Relaxed structures: Al4HfZrC5

In Al4HfZrC5, one Al atom in 12 (site 2 of 4) was replaced by Si, Ge or Sn. All runs used one cell of 33 atoms, in which the atoms and the lattice relaxed.

Al4HfZrC5 (Cm), relaxed in PBE (VASP):
{"group": "Cm", "cell": {"a": 5.787, "b": 3.341, "c": 13.82, "beta": 98.02}, "sites": [["Al", "2a", 0.0885, 0, 0.2657], ["Al", "2a", 0.1894, 0, 0.5684], ["Al", "2a", 0.3107, 0.5, 0.432], ["Al", "2a", 0.4116, 0.5, 0.7348], ["C", "2a", 0.1361, 0, 0.4083], ["C", "2a", 0.2334, 0.5, 0.2003], ["C", "2a", 0.267, 0, 0.8009], ["C", "2a", 0.3641, 0.5, 0.5922], ["C", "2a", 0.4993, 0.5, 0.998], ["Hf", "2a", 0.1339, 0.5, 0.9016], ["Zr", "2a", 0.3659, 0, 0.0978]]}

Si substituting for Al (site 2 of 4) in Al4HfZrC5 (Cm), 1 in 12, relaxed in PBE (VASP):
33
Lattice="0 -5.7601 0.0001 4.9884 -2.8801 0.0002 -1.6624 0.9598 13.6619" pbc="T T T"
Zr 0 -3.84 1.341
Zr 3.325 -3.84 1.346
Zr 1.663 -0.961 1.341
C 1.663 -4.794 2.786
C 0.005 -1.923 2.786
C 3.32 -1.923 2.786
Al 3.326 -5.761 3.627
Al 1.662 -2.88 3.647
Al 0 0 3.627
C 3.326 -5.76 5.587
C 1.663 -2.88 5.645
C 0 0 5.587
Al 3.34 -7.672 5.845
Al 1.663 -4.817 5.845
Al -0.014 -1.912 5.845
Al 3.326 -5.76 7.744
Si 1.663 -2.88 7.671
Al 0 0 7.743
C 1.663 -4.701 8.078
C 0.086 -1.97 8.078
C 3.24 -1.97 8.078
Al 1.663 -4.783 10.058
Al 0.015 -1.929 10.058
Al 3.311 -1.929 10.058
C 3.326 -5.76 10.91
C 1.663 -2.88 10.946
C 0 0 10.91
Hf 0.001 -3.839 12.335
Hf 3.326 -3.84 12.335
Hf 1.663 -0.961 12.335
C 1.663 -4.8 13.647
C 0.001 -1.921 13.645
C 3.326 -1.921 13.647

Ge substituting for Al (site 2 of 4) in Al4HfZrC5 (Cm), 1 in 12, relaxed in PBE (VASP):
33
Lattice="0 -5.7774 0.0001 5.0034 -2.8887 0.0003 -1.6672 0.9626 13.7275" pbc="T T T"
Zr 0 -3.852 1.343
Zr 3.336 -3.852 1.344
Zr 1.668 -0.962 1.343
C 1.668 -4.812 2.787
C 0.002 -1.927 2.787
C 3.334 -1.927 2.787
Al 3.336 -5.778 3.631
Al 1.668 -2.889 3.63
Al 0 0 3.631
C 3.336 -5.777 5.602
C 1.668 -2.889 5.61
C 0 0 5.601
Al 3.345 -7.698 5.837
Al 1.668 -4.825 5.836
Al -0.009 -1.92 5.836
Al 3.336 -5.778 7.762
Ge 1.668 -2.889 7.785
Al 0 0 7.761
C 1.668 -4.792 8.147
C 0.02 -1.937 8.147
C 3.316 -1.938 8.147
Al 3.342 -7.7 10.133
Al 1.668 -4.822 10.132
Al -0.005 -1.923 10.132
C 3.336 -5.778 10.997
C 1.668 -2.889 10.995
C 0.001 0 10.997
Hf 0.002 -3.851 12.405
Hf 3.335 -3.851 12.405
Hf 1.668 -0.965 12.405
C 1.668 -4.815 13.716
C 0.001 -1.926 13.715
C 3.336 -1.926 13.716

Sn substituting for Al (site 2 of 4) in Al4HfZrC5 (Cm), 1 in 12, relaxed in PBE (VASP):
33
Lattice="0 -5.8183 0.0002 5.0388 -2.9092 0.0003 -1.679 0.9694 13.8062" pbc="T T T"
Zr 1.68 -6.787 1.344
Zr -0.001 -3.879 1.343
Zr 3.36 -3.879 1.34
C 3.36 -7.757 2.788
C 1.679 -4.85 2.788
C 0 -1.939 2.787
Al 3.359 -5.818 3.624
Al 1.68 -2.909 3.609
Al 0 0 3.623
C 3.359 -5.818 5.607
C 1.68 -2.909 5.581
C 0 0 5.607
Al 3.373 -7.75 5.806
Al 1.68 -4.864 5.806
Al -0.013 -1.932 5.806
Al 3.36 -5.819 7.788
Al 0 0 7.787
Sn 1.68 -2.909 7.926
C 3.467 -7.696 8.243
C 1.68 -4.973 8.243
C -0.107 -1.877 8.243
Al 3.408 -7.73 10.223
Al 1.68 -4.905 10.223
Al -0.048 -1.912 10.223
C 3.36 -5.819 11.115
C 1.68 -2.91 11.052
C 0.001 0 11.115
Hf 0.004 -3.877 12.492
Hf 3.356 -3.877 12.492
Hf 1.68 -0.975 12.492
C 1.68 -4.85 13.802
C -1.678 -4.848 13.802
C 0 -1.939 13.801
